Relaxed structures: LiTaO3

A uniaxial stress strained LiTaO3 along [0001]. Positive strain is tensile. The atoms and the rest of the lattice relaxed, so that the only stress is the imposed one.

LiTaO3 (R-3c), -2% uniaxial strain along [0001], relaxed in PBEsol:
{"group": "R-3c", "cell": {"a": 5.214, "c": 13.391}, "sites": [["Li", "6a", 0, 0, 0.25], ["O", "18e", 0, 0.3791, 0.25], ["Ta", "6b", 0, 0, 0]]}

LiTaO3 (R-3c), -1% uniaxial strain along [0001], relaxed in PBEsol:
{"group": "R-3c", "cell": {"a": 5.199, "c": 13.527}, "sites": [["Li", "6a", 0, 0, 0.25], ["O", "18e", 0, 0.3794, 0.25], ["Ta", "6b", 0, 0, 0]]}

LiTaO3 (R-3c), +1% uniaxial strain along [0001], relaxed in PBEsol:
{"group": "R-3c", "cell": {"a": 5.169, "c": 13.801}, "sites": [["Li", "6a", 0, 0, 0.25], ["O", "18e", 0, 0.3801, 0.25], ["Ta", "6b", 0, 0, 0]]}

LiTaO3 (R-3c), +2% uniaxial strain along [0001], relaxed in PBEsol:
{"group": "R-3c", "cell": {"a": 5.154, "c": 13.937}, "sites": [["Li", "6a", 0, 0, 0.25], ["O", "18e", 0, 0.3804, 0.25], ["Ta", "6b", 0, 0, 0]]}

LiTaO3 (R-3c), +2% uniaxial strain along [0001], other dimensions held, relaxed in PBEsol:
{"group": "R-3c", "cell": {"a": 5.183, "c": 13.937}, "sites": [["Li", "6a", 0, 0, 0.25], ["O", "18e", 0, 0.3828, 0.75], ["Ta", "6b", 0, 0, 0]]}
